Relaxed structures: Ni2GaAl

The amount of Si in Ni2GaAl was varied, by putting it in place of one Ga atom in cells of 32 and 16 atoms. In each cell the atoms and the lattice relaxed.

Si substituting for Ga in Ni2GaAl (P4/mmm), 12.5% Si, relaxed in PBE (VASP):
{"group": "I4/mmm", "cell": {"a": 8.155, "c": 11.712}, "sites": [["Al", "8f", 0.25, 0.25, 0.25], ["Al", "8h", 0.2487, 0.2487, 0], ["Ga", "2a", 0, 0, 0], ["Ga", "4c", 0, 0.5, 0], ["Ga", "4d", 0, 0.5, 0.25], ["Ga", "4e", 0, 0, 0.247], ["Ni", "16n", 0, 0.2418, 0.3787], ["Ni", "16n", 0, 0.2516, 0.125], ["Si", "2b", 0, 0, 0.5]]}

Si substituting for Ga in Ni2GaAl (P4/mmm), 25% Si, relaxed in PBE (VASP):
{"group": "I4/mmm", "cell": {"a": 8.029, "c": 6.011}, "sites": [["Al", "8h", 0.2433, 0.2433, 0.5], ["Ga", "2b", 0, 0, 0.5], ["Ga", "4c", 0, 0.5, 0], ["Ni", "16n", 0, 0.2431, 0.2315], ["Si", "2a", 0, 0, 0]]}
